Trigonal AgCu6 from first principles

This crystal was built from RhCu6 (R-3m) by replacing Rh by Ag.

Method
r2SCAN: meta-GGA DFT (VASP), gave the structure
MACE-MPA-0: machine-learned potential, relaxed for itself
BEEF-vdW: plane-wave DFT (VASP), relaxed for itself

Computing times, on virtual CPUs of a shared Intel Xeon server
Method | k-points | One run
r2SCAN (VASP) | 11×11×11 | 2.6 min on 8 CPUs
BEEF-vdW (VASP) | 11×11×11 | 3.7 min on 2 CPUs
MACE-MPA-0 | n/a | under 1 s on 1 CPU
One run is the wall time to compute the 7-atom cell from scratch, at fixed geometry with those k-points, plus any analysis of its bands, orbitals and charges, which differs between methods.

A machine-learned potential finds that this structure, once disturbed, distorts and gains at least 35 meV per atom. BEEF-vdW is a GGA with nonlocal correlation for dispersion forces, fitted with surface chemistry in mind. The density of states is a broadened average over interpolated bands, and can be 20% or more from the value at the Fermi level itself.

Structure
data_AgCu6
_symmetry_space_group_name_H-M 'R-3m'
_symmetry_Int_Tables_number 166
_cell_length_a 4.111
_cell_length_b 4.111
_cell_length_c 17.78
_cell_angle_alpha 90
_cell_angle_beta 90
_cell_angle_gamma 120
loop_
_atom_site_label
_atom_site_fract_x
_atom_site_fract_y
_atom_site_fract_z
Cu1 0 0 0.1454
Cu2 0 0 0.2808
Cu3 0 0 0.43
Ag1 0 0 0

Properties
Property | r2SCAN | MACE-MPA-0 | BEEF-vdW
Formation energy (eV/atom) | 0.097 | 0.092 | 0.087
Volume per atom (Å³) | 12.39 | 13.04 | 13.31
Density of states at E_F (states/eV per atom) | 0.30 | n/a | 0.32

It has no band gap in r2SCAN, and the states at the Fermi level are mainly Cu d and Cu p. The tight-binding model GFN1-xTB disagrees on the volume per atom, giving 14.76 Å³.

Stability
At 0 K, MACE-MPA-0 finds almost no stiffness against one strain. In r2SCAN it is unstable against its elements.